K2TiWO6 (P4/mmm)

This crystal was derived from K2SnWO6 (P4/mmm; itself made from KTaO3 by substitution) by replacing Sn by Ti.

How was it computed?
VASP relaxed the cell in PBEsol, with PBE PAW potentials (O, K_sv, Ti_sv, W_sv), a 520 eV cutoff, Gaussian smearing of 0.1 eV. A copy was also relaxed with the machine-learned potential PET-OMat-S.

Computing times, on virtual CPUs of a shared server
Method | k-points | One run
PBEsol (VASP) | 8×8×4 | 2.7 min on 1 CPU
PET-OMat-S | n/a | under 1 s on 1 CPU
One run is the wall time to compute the 10-atom cell from scratch, at fixed geometry with those k-points, plus any analysis of its bands, orbitals and charges, which differs between methods.

A machine-learned potential finds that this structure, once disturbed, distorts and gains at least 11 meV per atom. The density of states is a broadened average over interpolated bands, and can be 20% or more from the value at the Fermi level itself.

Where are the atoms?
data_K2TiWO6
_symmetry_space_group_name_H-M 'P4/mmm'
_symmetry_Int_Tables_number 123
_cell_length_a 3.901
_cell_length_b 3.901
_cell_length_c 7.918
_cell_angle_alpha 90
_cell_angle_beta 90
_cell_angle_gamma 90
loop_
_atom_site_label
_atom_site_fract_x
_atom_site_fract_y
_atom_site_fract_z
O1 0 0.5 0
O2 0 0 0.2378
O3 0 0.5 0.5
K1 0.5 0.5 0.2648
Ti1 0 0 0.5
W1 0 0 0

What does the calculation predict?
Method | Formation energy (eV/atom) | Volume per atom (Å³) | Bulk modulus (GPa) | Density of states at E_F (states/eV per atom)
PBEsol | −2.456 | 12.05 | n/a | 0.08
PET-OMat-S | n/a | 12.61 | 154 | n/a

It has no band gap in PBEsol, and the states at the Fermi level are mainly O p and W d.

What is known of its stability?
At 0 K, PET-OMat-S finds it unstable, with imaginary vibration at the zone centre (down to 345i cm⁻¹).